Monoclinic Cd2HfO4 from first principles

Cd2HfO4 was derived from Cd2SnO4 (C2/m) by replacing Sn by Hf.

HSE06: hybrid DFT (our DFT code), gave the structure
r2SCAN: meta-GGA DFT (our DFT code), relaxed for itself
SevenNet-l3i5+D3(BJ): machine-learned potential, relaxed for itself
rSCAN: meta-GGA DFT (VASP), at the HSE06 geometry

Computing times, on virtual CPUs of a shared AMD EPYC server
Method | k-points | One run
HSE06 (our DFT code) | 8×5×8 | 57 s on 4 CPUs
r2SCAN (our DFT code) | 8×5×8 | 61 s on 1 CPU
rSCAN (VASP) | 8×5×8 | not given
r2SCANh (our DFT code) | 5×3×5 | 83 s on 1 CPU
SevenNet-l3i5+D3(BJ) | n/a | under 1 s on 1 CPU
One run is the wall time to compute the 7-atom cell from scratch, at fixed geometry with those k-points, plus any analysis of its bands, orbitals and charges, which differs between methods. Semilocal runs correct the energies, forces and stresses of r2SCANh (our DFT code) for a coarse k-mesh, and a single run's time leaves them out.

The crystal is monoclinic, C2/m (No. 12), with a = 11.394 Å, b = 3.309 Å, c = 5.696 Å, β = 113.1°. Its sites are O 4i (0.1289, 0, 0.375), 4i (0.3999, 0, 0.067); Cd 4i (0.3228, 0, 0.351); Hf 2a (0, 0, 0). Hf has 6 O at 2.06 to 2.13 Å; Cd has 4 O at 2.12 to 2.27 Å.

Property | Method and value
Band gap (eV) | HSE06 gives 3.17, r2SCAN gives 2.27, rSCAN gives 2.16
Formation energy (eV/atom) | HSE06 gives −2.085, r2SCAN gives −2.251, SevenNet-l3i5+D3(BJ) gives −2.085
Volume per atom (Å³) | HSE06 gives 14.10, r2SCAN gives 13.54, SevenNet-l3i5+D3(BJ) gives 13.61
Bulk modulus (GPa) | SevenNet-l3i5+D3(BJ) gives 90
Harmonic-mean electron mass (m_e) | r2SCAN gives 0.300, rSCAN gives 0.309
Harmonic-mean hole mass (m_e) | r2SCAN gives 1.69, rSCAN gives 1.55
Shear modulus (GPa) | SevenNet-l3i5+D3(BJ) gives 32
Debye temperature from elasticity (K) | SevenNet-l3i5+D3(BJ) gives 277
Highest TO phonon at Γ (cm⁻¹) | HSE06 gives 691, r2SCAN gives 680, SevenNet-l3i5+D3(BJ) gives 663

In HSE06 the gap is indirect.

At 0 K, HSE06 finds no imaginary vibration at the zone centre.